Crystal record: Al4O4SSe (Cmmm)

This crystal was modelled from Bi4O4SSe (Cmmm; itself made from Bi2O2Se by substitution) by replacing Bi by Al.

Method
PBEsol: plane-wave DFT (VASP), gave the structure
MACE-MPA-0: machine-learned potential, relaxed for itself

Computing times, on virtual CPUs of a shared server
Method | k-points | One run
PBEsol (VASP) | 7×7×6 | 2.1 min on 1 CPU
MACE-MPA-0 | n/a | under 1 s on 1 CPU
One run is the wall time to compute the 10-atom cell from scratch, at fixed geometry with those k-points, plus any analysis of its bands, orbitals and charges, which differs between methods.

A machine-learned potential finds that this structure, once disturbed, distorts and gains at least 358 meV per atom. The density of states is a broadened average over interpolated bands, and can be 20% or more from the value at the Fermi level itself. The formation energy's elemental references include the S8 molecule.

Structure
data_Al4O4SSe
_symmetry_space_group_name_H-M 'Cmmm'
_symmetry_Int_Tables_number 65
_cell_length_a 4.814
_cell_length_b 10.294
_cell_length_c 4.817
_cell_angle_alpha 90
_cell_angle_beta 90
_cell_angle_gamma 90
loop_
_atom_site_label
_atom_site_fract_x
_atom_site_fract_y
_atom_site_fract_z
O1 0.25 0.25 0.2502
S1 0 0.5 0.5
Se1 0 0 0
Al1 0 0.3319 0
Al2 0 0.169 0.5

Properties
Property | PBEsol | MACE-MPA-0
Formation energy (eV/atom) | −1.931 | −1.974
Volume per atom (Å³) | 11.94 | 12.06
Density of states at E_F (states/eV per atom) | 0.15 | n/a

It has no band gap in PBEsol, and the states at the Fermi level are mainly S p and Se p.

Stability
At 0 K, MACE-MPA-0 finds it unstable against strain.